Relaxed structures: NiWO4

Hydrostatic pressure was applied to NiWO4. The atoms and the lattice relaxed at each pressure.

NiWO4 (P2/c), at 2 GPa, spin-polarized, relaxed in r2SCAN (VASP):
{"group": "P2/c", "cell": {"a": 4.565, "b": 5.643, "c": 4.905, "beta": 90.15}, "sites": [["Ni", "2e", 0, 0.156, 0.75], ["O", "4g", 0.2399, 0.1205, 0.4059], ["O", "4g", 0.2773, 0.3911, 0.9293], ["W", "2f", 0.5, 0.3207, 0.25]]}

NiWO4 (P2/c), at 2 GPa, spin-polarized, relaxed in PBEsol (VASP):
{"group": "P2/c", "cell": {"a": 4.51, "b": 5.607, "c": 4.893, "beta": 90.15}, "sites": [["Ni", "2e", 0, 0.152, 0.75], ["O", "4g", 0.2374, 0.1194, 0.4084], ["O", "4g", 0.2741, 0.39, 0.9265], ["W", "2f", 0.5, 0.3233, 0.25]]}

NiWO4 (P2/c), at 4 GPa, spin-polarized, relaxed in r2SCAN (VASP):
{"group": "P2/c", "cell": {"a": 4.544, "b": 5.625, "c": 4.891, "beta": 90.24}, "sites": [["Ni", "2e", 0, 0.156, 0.75], ["O", "4g", 0.2399, 0.1197, 0.4067], ["O", "4g", 0.276, 0.3915, 0.9289], ["W", "2f", 0.5, 0.3205, 0.25]]}

NiWO4 (P2/c), at 4 GPa, spin-polarized, relaxed in PBEsol (VASP):
{"group": "P2/c", "cell": {"a": 4.488, "b": 5.591, "c": 4.879, "beta": 90.25}, "sites": [["Ni", "2e", 0, 0.1521, 0.75], ["O", "4g", 0.2374, 0.1186, 0.4092], ["O", "4g", 0.2726, 0.3904, 0.926], ["W", "2f", 0.5, 0.3231, 0.25]]}

NiWO4 (P2/c), at 6 GPa, spin-polarized, relaxed in r2SCAN (VASP):
{"group": "P2/c", "cell": {"a": 4.525, "b": 5.608, "c": 4.878, "beta": 90.32}, "sites": [["Ni", "2e", 0, 0.1559, 0.75], ["O", "4g", 0.2398, 0.1189, 0.4075], ["O", "4g", 0.2748, 0.3919, 0.9284], ["W", "2f", 0.5, 0.3203, 0.25]]}

NiWO4 (P2/c), at 6 GPa, spin-polarized, relaxed in PBEsol (VASP):
{"group": "P2/c", "cell": {"a": 4.468, "b": 5.575, "c": 4.867, "beta": 90.35}, "sites": [["Ni", "2e", 0, 0.1521, 0.75], ["O", "4g", 0.2374, 0.1178, 0.41], ["O", "4g", 0.2712, 0.3909, 0.9255], ["W", "2f", 0.5, 0.3231, 0.25]]}

NiWO4 (P2/c), at 8 GPa, spin-polarized, relaxed in r2SCAN (VASP):
{"group": "P2/c", "cell": {"a": 4.506, "b": 5.592, "c": 4.865, "beta": 90.4}, "sites": [["Ni", "2e", 0, 0.1559, 0.75], ["O", "4g", 0.2398, 0.1182, 0.4083], ["O", "4g", 0.2736, 0.3923, 0.928], ["W", "2f", 0.5, 0.3202, 0.25]]}

NiWO4 (P2/c), at 8 GPa, spin-polarized, relaxed in PBEsol (VASP):
{"group": "P2/c", "cell": {"a": 4.448, "b": 5.561, "c": 4.854, "beta": 90.44}, "sites": [["Ni", "2e", 0, 0.1521, 0.75], ["O", "4g", 0.2375, 0.1171, 0.4108], ["O", "4g", 0.2699, 0.3913, 0.9251], ["W", "2f", 0.5, 0.323, 0.25]]}
